Relaxed structures: Ga3BP4

In Ga3BP4, every Ga atom was replaced by Al or In. Each began in the structure of Ga3BP4, and the atoms and the lattice relaxed within its symmetry.

Al3BP4 (Pmm2), relaxed in r2SCAN:
{"group": "Pmm2", "cell": {"a": 3.675, "b": 7.443, "c": 5.308}, "sites": [["Al", "1d", 0.5, 0.5, 0.4979], ["Al", "2g", 0, 0.2314, 0.0017], ["B", "1c", 0.5, 0, 0.5103], ["P", "1a", 0, 0, 0.3043], ["P", "1b", 0, 0.5, 0.2279], ["P", "2h", 0.5, 0.2211, 0.728]]}

Al3BP4 (Pmm2), relaxed in PBEsol:
{"group": "Pmm2", "cell": {"a": 3.654, "b": 7.423, "c": 5.303}, "sites": [["Al", "1d", 0.5, 0.5, 0.4992], ["Al", "2g", 0, 0.2299, 0.0022], ["B", "1c", 0.5, 0, 0.5091], ["P", "1a", 0, 0, 0.3078], ["P", "1b", 0, 0.5, 0.2263], ["P", "2h", 0.5, 0.2196, 0.7266]]}

In3BP4 (Pmm2), held on the lattice of Ga3BP4, relaxed in r2SCAN:
{"group": "Pmm2", "cell": {"a": 3.673, "b": 7.391, "c": 5.263}, "sites": [["B", "1c", 0.5, 0, 0.5069], ["In", "1d", 0.5, 0.5, 0.5064], ["In", "2g", 0, 0.2187, 0.0033], ["P", "1a", 0, 0, 0.3376], ["P", "1b", 0, 0.5, 0.2135], ["P", "2h", 0.5, 0.2087, 0.7144]]}

In3BP4 (Pmm2), held on the lattice of Ga3BP4, relaxed in PBEsol:
{"group": "Pmm2", "cell": {"a": 3.655, "b": 7.365, "c": 5.25}, "sites": [["B", "1c", 0.5, 0, 0.505], ["In", "1d", 0.5, 0.5, 0.5064], ["In", "2g", 0, 0.2167, 0.004], ["P", "1a", 0, 0, 0.3421], ["P", "1b", 0, 0.5, 0.2113], ["P", "2h", 0.5, 0.2082, 0.7136]]}
